Relaxed structures: Ta2NbWS8

In Ta2NbWS8, one S atom in 32 (site 4 of 4) was replaced by As or Br. All runs used one cell of 48 atoms, in which the atoms and the lattice relaxed.

Ta2NbWS8 (Pmm2), relaxed in r2SCAN+D3(BJ):
{"group": "Pmm2", "cell": {"a": 3.288, "b": 12.245, "c": 5.705}, "sites": [["Nb", "1a", 0, 0, 0.1729], ["S", "2g", 0, 0.1238, 0.8281], ["S", "2g", 0, 0.3709, 0.1676], ["S", "2h", 0.5, 0.1266, 0.3402], ["S", "2h", 0.5, 0.3743, 0.6638], ["Ta", "1b", 0, 0.5, 0.8396], ["Ta", "1d", 0.5, 0.5, 0.3243], ["W", "1c", 0.5, 0, 0.6637]]}

Ta2NbWS8 (Pmm2), relaxed in rVV10:
{"group": "Pmm2", "cell": {"a": 3.331, "b": 12.328, "c": 5.776}, "sites": [["Nb", "1a", 0, 0, 0.1721], ["S", "2g", 0, 0.1251, 0.8279], ["S", "2g", 0, 0.3712, 0.1663], ["S", "2h", 0.5, 0.1276, 0.3393], ["S", "2h", 0.5, 0.3716, 0.6661], ["Ta", "1b", 0, 0.5, 0.8337], ["Ta", "1d", 0.5, 0.5, 0.3315], ["W", "1c", 0.5, 0, 0.6634]]}

As substituting for S (site 4 of 4) in Ta2NbWS8 (Pmm2), 1 in 32, relaxed in r2SCAN+D3(BJ):
48
Lattice="-6.5881 -0.0271 -5.7004 6.5881 -0.0271 -5.7004 0 -12.267 -0.0571" pbc="T T T"
S -0.011 -7.767 -10.488
S -0.005 -4.612 -10.5
Nb -0.001 -0.056 -10.357
Ta -1.656 -6.18 -9.591
Ta 1.647 -6.194 -9.62
S -1.648 -10.735 -9.508
S 1.647 -10.74 -9.519
As 1.647 -1.817 -9.436
S -1.663 -1.602 -9.438
W -1.646 -12.29 -7.686
W 1.647 -12.288 -7.709
S -1.644 -7.704 -7.653
S 1.647 -7.704 -7.663
S -1.648 -4.631 -7.667
S 1.647 -4.63 -7.685
S -3.29 -10.786 -6.716
S 0.001 -10.777 -6.717
S 3.293 -10.777 -6.717
Ta -3.312 -6.166 -6.667
Ta 0.006 -6.156 -6.663
Ta 3.288 -6.156 -6.663
S -3.277 -1.535 -6.654
S -0.003 -1.524 -6.652
S 3.297 -1.524 -6.652
S -3.283 -7.739 -4.788
S 0.002 -7.733 -4.79
S 3.292 -7.733 -4.79
S -3.289 -4.585 -4.799
S -0.001 -4.569 -4.798
S 3.295 -4.569 -4.798
Nb 0.002 -12.277 -4.738
Nb 3.292 -12.277 -4.738
Nb -3.293 -0.029 -4.657
Ta -1.638 -6.153 -3.89
Ta 1.647 -6.147 -3.907
S -1.646 -10.708 -3.808
S 1.647 -10.723 -3.787
S -1.631 -1.575 -3.738
S 1.647 -1.563 -3.728
W -1.648 -12.263 -1.986
S -1.65 -7.677 -1.953
S 1.647 -7.687 -1.965
S -1.646 -4.604 -1.967
S 1.647 -4.597 -1.974
W 1.647 -0.01 -1.889
S -0.004 -10.759 -1.015
Ta 0.018 -6.139 -0.967
S -0.017 -1.508 -0.954

As substituting for S (site 4 of 4) in Ta2NbWS8 (Pmm2), 1 in 32, relaxed in rVV10:
48
Lattice="-6.6708 -0.0213 -5.7705 6.6708 -0.0213 -5.7705 0 -12.3495 -0.0449" pbc="T T T"
S -0.011 -7.81 -10.617
S -0.003 -4.641 -10.623
Nb 0.003 -12.385 -10.544
Ta -1.678 -6.213 -9.667
Ta 1.668 -6.239 -9.684
S -1.668 -10.782 -9.622
S 1.668 -10.788 -9.628
As 1.668 -1.857 -9.564
S -1.678 -1.608 -9.565
W -1.66 -12.361 -7.769
W 1.668 -12.362 -7.792
S 1.668 -4.631 -7.754
S -1.664 -7.783 -7.729
S 1.668 -7.782 -7.73
S -1.668 -4.622 -7.741
S -3.326 -10.831 -6.791
S 0.004 -10.823 -6.791
S 3.332 -10.823 -6.791
Ta -3.346 -6.203 -6.773
Ta -0.003 -6.193 -6.764
Ta 3.339 -6.193 -6.764
S -3.316 -1.548 -6.741
S -0.001 -1.542 -6.739
S 3.337 -1.542 -6.739
S -3.333 -4.62 -4.853
S 0.002 -4.597 -4.853
S 3.333 -4.597 -4.853
Nb -3.339 -12.363 -4.773
Nb 0.001 -12.353 -4.795
Nb 3.335 -12.353 -4.795
S -3.324 -7.789 -4.846
S 0.006 -7.78 -4.847
S 3.329 -7.78 -4.847
S -1.667 -10.761 -3.852
Ta -1.657 -6.192 -3.897
Ta 1.668 -6.185 -3.897
S 1.668 -10.779 -3.829
S -1.658 -1.587 -3.795
S 1.668 -1.577 -3.779
W 1.668 -12.352 -1.957
W -1.675 -12.34 -1.999
S -1.671 -7.761 -1.959
S 1.668 -7.77 -1.964
S -1.667 -4.601 -1.971
S 1.668 -4.596 -1.969
S -0.009 -10.81 -1.021
Ta 0.01 -6.182 -1.002
S -0.019 -1.527 -0.97

Br substituting for S (site 4 of 4) in Ta2NbWS8 (Pmm2), 1 in 32, relaxed in r2SCAN+D3(BJ):
48
Lattice="-6.5802 0.0091 -5.7102 6.5802 0.0091 -5.7102 0 -12.3148 0.0192" pbc="T T T"
Nb -0.039 -12.272 -10.459
S -0.002 -7.689 -10.476
S -0.003 -4.624 -10.472
S 1.645 -10.815 -9.469
S -1.638 -10.722 -9.469
Ta -1.658 -6.155 -9.469
Ta 1.645 -6.162 -9.47
Br 1.645 -1.752 -9.498
S -1.654 -1.508 -9.485
W -1.621 -12.274 -7.616
W 1.645 -12.284 -7.567
S -1.641 -7.74 -7.598
S 1.645 -7.742 -7.596
S -1.64 -4.576 -7.593
S 1.645 -4.586 -7.588
S -3.273 -10.755 -6.674
S 0.018 -10.758 -6.667
S 3.272 -10.758 -6.667
Ta -3.286 -6.16 -6.707
Ta -0.002 -6.163 -6.692
Ta 3.292 -6.163 -6.692
S -3.272 -1.48 -6.714
S 0 -1.485 -6.674
S 3.29 -1.485 -6.674
S -3.288 -7.698 -4.766
S 0.004 -7.702 -4.764
S 3.286 -7.702 -4.764
S -3.287 -4.633 -4.762
S 0.001 -4.618 -4.762
S 3.289 -4.618 -4.762
Nb -3.251 -12.281 -4.748
Nb 0.004 -12.278 -4.703
Nb 3.286 -12.278 -4.703
S -1.652 -10.731 -3.759
Ta -1.632 -6.165 -3.759
Ta 1.645 -6.159 -3.757
S -1.636 -1.518 -3.774
S 1.645 -1.512 -3.756
S 1.645 -10.731 -3.736
W -1.669 -12.283 -1.906
W 1.645 -12.278 -1.888
S -1.649 -7.749 -1.887
S 1.645 -7.745 -1.885
S -1.65 -4.585 -1.883
S 1.645 -4.583 -1.878
S -0.017 -10.764 -0.964
Ta -0.004 -6.169 -0.997
S -0.018 -1.489 -1.004

Br substituting for S (site 4 of 4) in Ta2NbWS8 (Pmm2), 1 in 32, relaxed in rVV10:
48
Lattice="-6.6638 0.006 -5.7818 6.6638 0.006 -5.7818 0 -12.3845 0.0127" pbc="T T T"
Nb -0.044 -12.345 -10.6
S -0.005 -7.776 -10.599
S -0.005 -4.622 -10.597
S 1.666 -10.871 -9.597
S -1.661 -10.772 -9.596
Ta -1.678 -6.195 -9.631
Ta 1.666 -6.204 -9.634
Br 1.666 -1.787 -9.619
S -1.676 -1.536 -9.605
W 1.666 -12.355 -7.662
W -1.642 -12.347 -7.717
S -1.662 -7.784 -7.705
S 1.666 -7.785 -7.705
S -1.662 -4.61 -7.702
S 1.666 -4.624 -7.699
S -3.316 -10.802 -6.766
S 0.016 -10.803 -6.757
S 3.315 -10.803 -6.757
Ta -3.331 -6.199 -6.753
S -3.314 -1.509 -6.797
S 0 -1.514 -6.756
S 3.332 -1.514 -6.756
Ta -0.004 -6.201 -6.735
Ta 3.336 -6.201 -6.735
Nb -3.288 -12.351 -4.819
Nb 0.005 -12.35 -4.772
Nb 3.327 -12.35 -4.772
S -3.327 -7.782 -4.818
S 0.006 -7.784 -4.814
S 3.326 -7.784 -4.814
S -3.327 -4.628 -4.815
S 0.002 -4.61 -4.814
S 3.33 -4.61 -4.814
S -1.671 -10.778 -3.814
S 1.666 -10.779 -3.794
Ta -1.654 -6.201 -3.849
Ta 1.666 -6.194 -3.843
S -1.656 -1.542 -3.823
S 1.666 -1.538 -3.805
W -1.69 -12.353 -1.936
W 1.666 -12.349 -1.92
S -1.669 -7.79 -1.924
S 1.666 -7.789 -1.922
S -1.67 -4.616 -1.921
S 1.666 -4.611 -1.915
S -0.016 -10.808 -0.984
Ta -0.001 -6.205 -0.971
S -0.018 -1.515 -1.015
